Relaxed structures: HfTiSiGe

Superlattices of HfTiSiGe and ZrTiSiGe were built with (100) interfaces. Each has n planes of Hf and then n of Zr, and n was varied. Indices refer to the conventional cell of the ordered crystal (Pm). Each stands free: its atoms and lattice relaxed, so the two kinds of layer share one in-plane lattice. The two pure crystals are given unstrained, in the same structure.

HfTiSiGe (Pm), relaxed in r2SCAN (VASP):
{"group": "Pm", "cell": {"a": 5.171, "b": 3.746, "c": 6.783, "beta": 90.27}, "sites": [["Ge", "1a", 0.5413, 0, 0.2873], ["Ge", "1b", 0.8598, 0.5, 0.1868], ["Hf", "1a", 0.0654, 0, 0.436], ["Hf", "1b", 0.5731, 0.5, 0.5836], ["Si", "1a", 0.3374, 0, 0.805], ["Si", "1b", 0.0595, 0.5, 0.7198], ["Ti", "1a", 0.8234, 0, 0.9171], ["Ti", "1b", 0.334, 0.5, 0.0645]]}

HfTiSiGe (Pm), relaxed in LDA (VASP):
{"group": "Pm", "cell": {"a": 5.114, "b": 3.712, "c": 6.687, "beta": 90.27}, "sites": [["Ge", "1a", 0.5396, 0, 0.2862], ["Ge", "1b", 0.8619, 0.5, 0.1856], ["Hf", "1a", 0.064, 0, 0.4359], ["Hf", "1b", 0.572, 0.5, 0.5824], ["Si", "1a", 0.34, 0, 0.8061], ["Si", "1b", 0.0574, 0.5, 0.7207], ["Ti", "1a", 0.8239, 0, 0.9177], ["Ti", "1b", 0.335, 0.5, 0.0653]]}

HfZrTi2Si2Ge2 (Pm), 1 + 1 superlattice, relaxed in PBEsol (GPAW):
{"group": "Pm", "cell": {"a": 5.169, "b": 3.742, "c": 6.757, "beta": 90.13}, "sites": [["Ge", "1a", 0.4576, 0, 0.7144], ["Ge", "1b", 0.1404, 0.5, 0.8148], ["Hf", "1b", 0.4275, 0.5, 0.4168], ["Si", "1a", 0.661, 0, 0.1936], ["Si", "1b", 0.9422, 0.5, 0.2783], ["Ti", "1a", 0.1773, 0, 0.0821], ["Ti", "1b", 0.6657, 0.5, 0.9346], ["Zr", "1a", 0.9343, 0, 0.5654]]}

HfZrTi2Si2Ge2 (Pm), 1 + 1 superlattice, relaxed in LDA (VASP):
{"group": "Pm", "cell": {"a": 5.137, "b": 3.716, "c": 6.716, "beta": 90.14}, "sites": [["Ge", "1a", 0.4585, 0, 0.7142], ["Ge", "1b", 0.1395, 0.5, 0.8162], ["Hf", "1b", 0.4277, 0.5, 0.4164], ["Si", "1a", 0.6603, 0, 0.1932], ["Si", "1b", 0.9425, 0.5, 0.2778], ["Ti", "1a", 0.1775, 0, 0.0823], ["Ti", "1b", 0.6651, 0.5, 0.9348], ["Zr", "1a", 0.935, 0, 0.5652]]}

HfZrTi2Si2Ge2 (Pm), 1 + 1 superlattice, relaxed in PBE (CP2K):
{"group": "Pm", "cell": {"a": 5.227, "b": 3.777, "c": 6.86, "beta": 90.19}, "sites": [["Ge", "1a", 0.4591, 0, 0.713], ["Ge", "1b", 0.1387, 0.5, 0.8164], ["Hf", "1b", 0.4272, 0.5, 0.4146], ["Si", "1a", 0.6615, 0, 0.1937], ["Si", "1b", 0.9417, 0.5, 0.2783], ["Ti", "1a", 0.178, 0, 0.0836], ["Ti", "1b", 0.6648, 0.5, 0.9368], ["Zr", "1a", 0.935, 0, 0.5635]]}

HfZrTi2Si2Ge2 (Pm), 2 + 2 superlattice, relaxed in r2SCAN (VASP):
{"group": "Pm", "cell": {"a": 6.812, "b": 3.758, "c": 10.386, "beta": 90.25}, "sites": [["Ge", "1a", 0.7132, 0, 0.2298], ["Ge", "1a", 0.7155, 0, 0.7277], ["Ge", "1b", 0.8134, 0.5, 0.5694], ["Ge", "1b", 0.8148, 0.5, 0.0715], ["Hf", "1a", 0.564, 0, 0.4664], ["Hf", "1b", 0.4162, 0.5, 0.214], ["Si", "1a", 0.1928, 0, 0.8324], ["Si", "1a", 0.1955, 0, 0.3312], ["Si", "1b", 0.2775, 0.5, 0.971], ["Si", "1b", 0.2799, 0.5, 0.4689], ["Ti", "1a", 0.0819, 0, 0.0897], ["Ti", "1a", 0.0826, 0, 0.5872], ["Ti", "1b", 0.9347, 0.5, 0.833], ["Ti", "1b", 0.9367, 0.5, 0.3331], ["Zr", "1a", 0.565, 0, 0.9676], ["Zr", "1b", 0.4164, 0.5, 0.713]]}

HfZrTi2Si2Ge2 (Pm), 2 + 2 superlattice, relaxed in PBEsol (GPAW):
{"group": "Pm", "cell": {"a": 6.752, "b": 3.747, "c": 10.333, "beta": 90.22}, "sites": [["Ge", "1a", 0.7147, 0, 0.2296], ["Ge", "1a", 0.7155, 0, 0.7286], ["Ge", "1b", 0.8139, 0.5, 0.5695], ["Ge", "1b", 0.8147, 0.5, 0.0705], ["Hf", "1a", 0.5645, 0, 0.4669], ["Hf", "1b", 0.4175, 0.5, 0.2143], ["Si", "1a", 0.193, 0, 0.831], ["Si", "1a", 0.1942, 0, 0.3302], ["Si", "1b", 0.2776, 0.5, 0.9715], ["Si", "1b", 0.2788, 0.5, 0.4704], ["Ti", "1a", 0.0814, 0, 0.089], ["Ti", "1a", 0.082, 0, 0.5873], ["Ti", "1b", 0.934, 0.5, 0.8327], ["Ti", "1b", 0.9351, 0.5, 0.333], ["Zr", "1a", 0.5654, 0, 0.9679], ["Zr", "1b", 0.4178, 0.5, 0.7136]]}

ZrTiSiGe (Pm), relaxed in r2SCAN (VASP):
{"group": "Pm", "cell": {"a": 5.219, "b": 3.763, "c": 6.847, "beta": 90.24}, "sites": [["Ge", "1a", 0.5435, 0, 0.2842], ["Ge", "1b", 0.8583, 0.5, 0.185], ["Si", "1a", 0.336, 0, 0.8071], ["Si", "1b", 0.0601, 0.5, 0.7224], ["Ti", "1a", 0.823, 0, 0.9184], ["Ti", "1b", 0.3332, 0.5, 0.0646], ["Zr", "1a", 0.067, 0, 0.4347], ["Zr", "1b", 0.5729, 0.5, 0.5837]]}

ZrTiSiGe (Pm), relaxed in PBEsol (GPAW):
{"group": "Pm", "cell": {"a": 5.184, "b": 3.748, "c": 6.776, "beta": 90.21}, "sites": [["Ge", "1a", 0.5425, 0, 0.2843], ["Ge", "1b", 0.8593, 0.5, 0.1855], ["Si", "1a", 0.3386, 0, 0.807], ["Si", "1b", 0.0581, 0.5, 0.7222], ["Ti", "1a", 0.8236, 0, 0.9189], ["Ti", "1b", 0.3337, 0.5, 0.0657], ["Zr", "1a", 0.0662, 0, 0.4342], ["Zr", "1b", 0.572, 0.5, 0.5822]]}

ZrTiSiGe (Pm), relaxed in LDA (VASP):
{"group": "Pm", "cell": {"a": 5.156, "b": 3.726, "c": 6.741, "beta": 90.25}, "sites": [["Ge", "1a", 0.5416, 0, 0.2836], ["Ge", "1b", 0.8605, 0.5, 0.1841], ["Si", "1a", 0.3389, 0, 0.808], ["Si", "1b", 0.0578, 0.5, 0.723], ["Ti", "1a", 0.8236, 0, 0.9189], ["Ti", "1b", 0.3341, 0.5, 0.0655], ["Zr", "1a", 0.0656, 0, 0.4345], ["Zr", "1b", 0.5718, 0.5, 0.5824]]}

ZrTiSiGe (Pm), relaxed in PBE (CP2K):
{"group": "Pm", "cell": {"a": 5.248, "b": 3.786, "c": 6.886, "beta": 90.29}, "sites": [["Ge", "1a", 0.5409, 0, 0.2848], ["Ge", "1b", 0.8612, 0.5, 0.184], ["Si", "1a", 0.3378, 0, 0.8074], ["Si", "1b", 0.0587, 0.5, 0.7225], ["Ti", "1a", 0.8231, 0, 0.9176], ["Ti", "1b", 0.3344, 0.5, 0.0636], ["Zr", "1a", 0.0656, 0, 0.4361], ["Zr", "1b", 0.5724, 0.5, 0.584]]}
